Relaxed structures: BaPdSbO6

In BaPdSbO6, every Sb atom was replaced by P, As or Bi. Each began in the structure of BaPdSbO6, and the atoms and the lattice relaxed within its symmetry.

BaPdSbO6 (P312), relaxed in rev-vdW-DF2 (VASP):
{"group": "P312", "cell": {"a": 5.292, "c": 5.775}, "sites": [["Ba", "1a", 0, 0, 0], ["O", "6l", 0.0037, 0.3823, 0.6957], ["Pd", "1d", "1/3", "2/3", 0.5], ["Sb", "1f", "2/3", "1/3", 0.5]]}

BaPdSbO6 (P312), relaxed in rMS-RPBEl (VASP):
{"group": "P312", "cell": {"a": 5.306, "c": 5.925}, "sites": [["Ba", "1a", 0, 0, 0], ["O", "6l", 0.0029, 0.3825, 0.6904], ["Pd", "1d", "1/3", "2/3", 0.5], ["Sb", "1f", "2/3", "1/3", 0.5]]}

BaPdSbO6 (P312), relaxed in HSE06 (our DFT code):
{"group": "P312", "cell": {"a": 5.234, "c": 5.838}, "sites": [["Ba", "1a", 0, 0, 0], ["O", "6l", 0.0031, 0.3826, 0.6893], ["Pd", "1d", "1/3", "2/3", 0.5], ["Sb", "1f", "2/3", "1/3", 0.5]]}

BaPdSbO6 (P312), relaxed in LDA (SIESTA):
{"group": "P312", "cell": {"a": 5.24, "c": 5.64}, "sites": [["Ba", "1a", 0, 0, 0], ["O", "6l", 0.008, 0.3846, 0.6991], ["Pd", "1d", "1/3", "2/3", 0.5], ["Sb", "1f", "2/3", "1/3", 0.5]]}

BaPdPO6 (P312), relaxed in rev-vdW-DF2 (VASP):
{"group": "P312", "cell": {"a": 4.962, "c": 5.724}, "sites": [["Ba", "1a", 0, 0, 0], ["O", "6l", 0.4015, 0.0416, 0.6761], ["P", "1f", "2/3", "1/3", 0.5], ["Pd", "1d", "1/3", "2/3", 0.5]]}

BaPdPO6 (P312), relaxed in rMS-RPBEl (VASP):
{"group": "P312", "cell": {"a": 4.978, "c": 5.832}, "sites": [["Ba", "1a", 0, 0, 0], ["O", "6l", 0.4021, 0.0415, 0.6726], ["P", "1f", "2/3", "1/3", 0.5], ["Pd", "1d", "1/3", "2/3", 0.5]]}

BaPdAsO6 (P312), relaxed in PBEsol (our DFT code):
{"group": "P312", "cell": {"a": 5.058, "c": 5.774}, "sites": [["As", "1f", "2/3", "1/3", 0.5], ["Ba", "1a", 0, 0, 0], ["O", "6l", 0.3904, 0.0182, 0.685], ["Pd", "1d", "1/3", "2/3", 0.5]]}

BaPdAsO6 (P312), relaxed in rev-vdW-DF2 (VASP):
{"group": "P312", "cell": {"a": 5.1, "c": 5.787}, "sites": [["As", "1f", "2/3", "1/3", 0.5], ["Ba", "1a", 0, 0, 0], ["O", "6l", 0.3911, 0.018, 0.6868], ["Pd", "1d", "1/3", "2/3", 0.5]]}

BaPdAsO6 (P312), relaxed in r2SCAN+rVV10 (our DFT code):
{"group": "P312", "cell": {"a": 5.044, "c": 5.801}, "sites": [["As", "1f", "2/3", "1/3", 0.5], ["Ba", "1a", 0, 0, 0], ["O", "6l", 0.3912, 0.0203, 0.6833], ["Pd", "1d", "1/3", "2/3", 0.5]]}

BaPdAsO6 (P312), relaxed in rMS-RPBEl (VASP):
{"group": "P312", "cell": {"a": 5.118, "c": 5.906}, "sites": [["As", "1f", "2/3", "1/3", 0.5], ["Ba", "1a", 0, 0, 0], ["O", "6l", 0.3914, 0.0182, 0.6825], ["Pd", "1d", "1/3", "2/3", 0.5]]}

BaPdAsO6 (P312), relaxed in HSE06 (our DFT code):
{"group": "P312", "cell": {"a": 5.034, "c": 5.831}, "sites": [["As", "1f", "2/3", "1/3", 0.5], ["Ba", "1a", 0, 0, 0], ["O", "6l", 0.3912, 0.0193, 0.6804], ["Pd", "1d", "1/3", "2/3", 0.5]]}

BaPdBiO6 (P312), relaxed in rev-vdW-DF2 (VASP):
{"group": "P312", "cell": {"a": 5.449, "c": 5.717}, "sites": [["Ba", "1a", 0, 0, 0], ["Bi", "1f", "2/3", "1/3", 0.5], ["O", "6l", 0.0224, 0.3864, 0.701], ["Pd", "1d", "1/3", "2/3", 0.5]]}

BaPdBiO6 (P312), relaxed in r2SCAN+rVV10 (our DFT code):
{"group": "P312", "cell": {"a": 5.387, "c": 5.747}, "sites": [["Ba", "1a", 0, 0, 0], ["Bi", "1f", "2/3", "1/3", 0.5], ["O", "6l", 0.0202, 0.3863, 0.6983], ["Pd", "1d", "1/3", "2/3", 0.5]]}

BaPdBiO6 (P312), relaxed in rMS-RPBEl (VASP):
{"group": "P312", "cell": {"a": 5.464, "c": 5.886}, "sites": [["Ba", "1a", 0, 0, 0], ["Bi", "1f", "2/3", "1/3", 0.5], ["O", "6l", 0.0218, 0.3874, 0.6956], ["Pd", "1d", "1/3", "2/3", 0.5]]}

BaPdBiO6 (P312), relaxed in HSE06 (our DFT code):
{"group": "P312", "cell": {"a": 5.371, "c": 5.809}, "sites": [["Ba", "1a", 0, 0, 0], ["Bi", "1f", "2/3", "1/3", 0.5], ["O", "6l", 0.019, 0.3884, 0.6946], ["Pd", "1d", "1/3", "2/3", 0.5]]}

BaPdBiO6 (P312), relaxed in LDA (SIESTA):
{"group": "P312", "cell": {"a": 5.4, "c": 5.544}, "sites": [["Ba", "1a", 0, 0, 0], ["Bi", "1f", "2/3", "1/3", 0.5], ["O", "6l", 0.0265, 0.3891, 0.7054], ["Pd", "1d", "1/3", "2/3", 0.5]]}

BaPdBiO6 (P312), held on the lattice of BaPdSbO6, relaxed in r2SCAN (our DFT code):
{"group": "P312", "cell": {"a": 5.254, "c": 5.84}, "sites": [["Ba", "1a", 0, 0, 0], ["Bi", "1f", "2/3", "1/3", 0.5], ["O", "6l", 0.0199, 0.3831, 0.6984], ["Pd", "1d", "1/3", "2/3", 0.5]]}

BaPdBiO6 (P312), held on the lattice of BaPdSbO6, relaxed in PBEsol (our DFT code):
{"group": "P312", "cell": {"a": 5.253, "c": 5.769}, "sites": [["Ba", "1a", 0, 0, 0], ["Bi", "1f", "2/3", "1/3", 0.5], ["O", "6l", 0.0222, 0.3826, 0.7006], ["Pd", "1d", "1/3", "2/3", 0.5]]}

BaPdBiO6 (P312), held on the lattice of BaPdSbO6, relaxed in rev-vdW-DF2 (VASP):
{"group": "P312", "cell": {"a": 5.292, "c": 5.775}, "sites": [["Ba", "1a", 0, 0, 0], ["Bi", "1f", "2/3", "1/3", 0.5], ["O", "6l", 0.022, 0.3837, 0.7029], ["Pd", "1d", "1/3", "2/3", 0.5]]}

BaPdBiO6 (P312), held on the lattice of BaPdSbO6, relaxed in r2SCAN+rVV10 (our DFT code):
{"group": "P312", "cell": {"a": 5.24, "c": 5.796}, "sites": [["Ba", "1a", 0, 0, 0], ["Bi", "1f", "2/3", "1/3", 0.5], ["O", "6l", 0.02, 0.3831, 0.7], ["Pd", "1d", "1/3", "2/3", 0.5]]}

BaPdBiO6 (P312), held on the lattice of BaPdSbO6, relaxed in rMS-RPBEl (VASP):
{"group": "P312", "cell": {"a": 5.306, "c": 5.925}, "sites": [["Ba", "1a", 0, 0, 0], ["Bi", "1f", "2/3", "1/3", 0.5], ["O", "6l", 0.0215, 0.3839, 0.6977], ["Pd", "1d", "1/3", "2/3", 0.5]]}

BaPdBiO6 (P312), held on the lattice of BaPdSbO6, relaxed in HSE06 (our DFT code):
{"group": "P312", "cell": {"a": 5.234, "c": 5.838}, "sites": [["Ba", "1a", 0, 0, 0], ["Bi", "1f", "2/3", "1/3", 0.5], ["O", "6l", 0.019, 0.385, 0.6965], ["Pd", "1d", "1/3", "2/3", 0.5]]}
